Relaxed structures: V5P4Br4

Biaxial strain was applied to V5P4Br4 in the (001) plane. Positive strain is tensile. Indices refer to the conventional cell of the ordered crystal (Cm). The atoms and the rest of the lattice relaxed, so that the only stress is the imposed one.

V5P4Br4 (Cm), -1% biaxial strain in the (001) plane, relaxed in PBE (Quantum ESPRESSO):
{"group": "Cm", "cell": {"a": 11.9, "b": 6.685, "c": 8.409, "beta": 133.83}, "sites": [["Br", "2a", 0.0645, 0, 0.3461], ["Br", "2a", 0.4682, 0, 0.6745], ["Br", "4b", 0.2853, 0.2527, 0.8323], ["P", "2a", 0.0384, 0.5, 0.3263], ["P", "2a", 0.4764, 0.5, 0.6665], ["P", "4b", 0.196, 0.2627, 0.1716], ["V", "2a", 0.0212, 0, 0.9757], ["V", "2a", 0.2628, 0, 0.0554], ["V", "2a", 0.2751, 0.5, 0.0686], ["V", "4b", 0.4654, 0.2438, 0.4395]]}

V5P4Br4 (Cm), +1% biaxial strain in the (001) plane, relaxed in PBE (Quantum ESPRESSO):
{"group": "Cm", "cell": {"a": 12.028, "b": 6.82, "c": 8.458, "beta": 134.15}, "sites": [["Br", "2a", 0.0611, 0, 0.7772], ["Br", "2a", 0.4693, 0, 0.2644], ["Br", "4b", 0.2847, 0.2545, 0.735], ["P", "2a", 0.0357, 0.5, 0.7411], ["P", "2a", 0.4763, 0.5, 0.2894], ["P", "4b", 0.1976, 0.2595, 0.2263], ["V", "2a", 0.0249, 0, 0.0744], ["V", "2a", 0.2625, 0, 0.4704], ["V", "2a", 0.2732, 0.5, 0.4773], ["V", "4b", 0.4662, 0.2436, 0.4916]]}

V5P4Br4 (Cm), +2% biaxial strain in the (001) plane, relaxed in PBE (Quantum ESPRESSO):
{"group": "Cm", "cell": {"a": 11.982, "b": 6.888, "c": 8.483, "beta": 133.75}, "sites": [["Br", "2a", 0.0301, 0.5, 0.7343], ["Br", "2a", 0.4407, 0.5, 0.2257], ["Br", "4b", 0.2159, 0.2446, 0.2672], ["P", "2a", 0.0237, 0, 0.7089], ["P", "2a", 0.4658, 0, 0.2636], ["P", "4b", 0.3015, 0.2419, 0.7707], ["V", "2a", 0.2276, 0, 0.5247], ["V", "2a", 0.2376, 0.5, 0.5294], ["V", "2a", 0.4728, 0.5, 0.9211], ["V", "4b", 0.0334, 0.2565, 0.5083]]}

V5P4Br4 (Cm), +2% biaxial strain in the (001) plane, other dimensions held, relaxed in PBE (Quantum ESPRESSO):
{"group": "Cm", "cell": {"a": 12.078, "b": 6.888, "c": 8.516, "beta": 133.96}, "sites": [["Br", "2a", 0.0587, 0, 0.7732], ["Br", "2a", 0.4695, 0, 0.2658], ["Br", "4b", 0.2845, 0.2556, 0.7329], ["P", "2a", 0.0336, 0.5, 0.7349], ["P", "2a", 0.4776, 0.5, 0.2922], ["P", "4b", 0.1985, 0.258, 0.2298], ["V", "2a", 0.0278, 0, 0.0805], ["V", "2a", 0.2627, 0, 0.4713], ["V", "2a", 0.2728, 0.5, 0.4758], ["V", "4b", 0.4655, 0.2436, 0.4905]]}
